Relaxed structures: VMoN2

One point defect at a time was put into VMoN2: Mo-on-V antisite; N interstitial. The perfect cell has 36 atoms. Its lattice was held, and the atoms relaxed.

A neutral Mo-on-V antisite in VMoN2 (P-3m1), 36-atom cell, relaxed in r2SCAN (VASP):
{"group": "R-3m", "cell": {"a": 8.414, "c": 16.408}, "sites": [["Mo", "3a", 0, 0, 0], ["Mo", "3b", 0, 0, 0.5], ["Mo", "6c", 0, 0, 0.1689], ["Mo", "18g", 0, 0.3321, 0.5], ["N", "18h", 0.1064, 0.5532, 0.5863], ["N", "18h", 0.1105, 0.5552, 0.9225], ["N", "18h", 0.1109, 0.2218, 0.5894], ["V", "6c", 0, 0, 0.3338], ["V", "18f", 0, 0.3327, 0]]}

A neutral N interstitial in VMoN2 (P-3m1), 36-atom cell, relaxed in r2SCAN (VASP):
{"group": "R3m", "cell": {"a": 8.414, "c": 16.408}, "sites": [["Mo", "9b", 0.2102, 0.4203, 0.4451], ["Mo", "9b", 0.2161, 0.1081, 0.1151], ["Mo", "9b", 0.2213, 0.1106, 0.4479], ["N", "3a", 0, 0, 0.2036], ["N", "3a", 0, 0, 0.5382], ["N", "3a", 0, 0, 0.8315], ["N", "3a", 0, 0, 0.9125], ["N", "9b", 0.1038, 0.5519, 0.694], ["N", "9b", 0.1084, 0.2168, 0.3558], ["N", "9b", 0.1093, 0.2186, 0.6965], ["N", "18c", 0.0019, 0.3352, 0.5368], ["V", "9b", 0.2084, 0.4168, 0.618], ["V", "9b", 0.2198, 0.1099, 0.6156], ["V", "9b", 0.2222, 0.4443, 0.9473]]}

A neutral N interstitial in VMoN2 (P-3m1), 36-atom cell, relaxed in PBEsol (Quantum ESPRESSO):
{"group": "R3m", "cell": {"a": 8.335, "c": 16.321}, "sites": [["Mo", "9b", 0.2117, 0.4233, 0.7759], ["Mo", "9b", 0.2175, 0.1088, 0.4457], ["Mo", "9b", 0.2212, 0.1106, 0.7785], ["N", "3a", 0, 0, 0.1644], ["N", "3a", 0, 0, 0.2451], ["N", "3a", 0, 0, 0.5331], ["N", "3a", 0, 0, 0.8679], ["N", "9b", 0.1042, 0.5521, 0.0251], ["N", "9b", 0.1082, 0.2165, 0.6875], ["N", "9b", 0.1087, 0.2174, 0.0272], ["N", "18c", 0.0013, 0.3345, 0.8669], ["V", "9b", 0.2081, 0.4162, 0.9489], ["V", "9b", 0.2207, 0.1103, 0.9461], ["V", "9b", 0.2212, 0.1106, 0.6113]]}
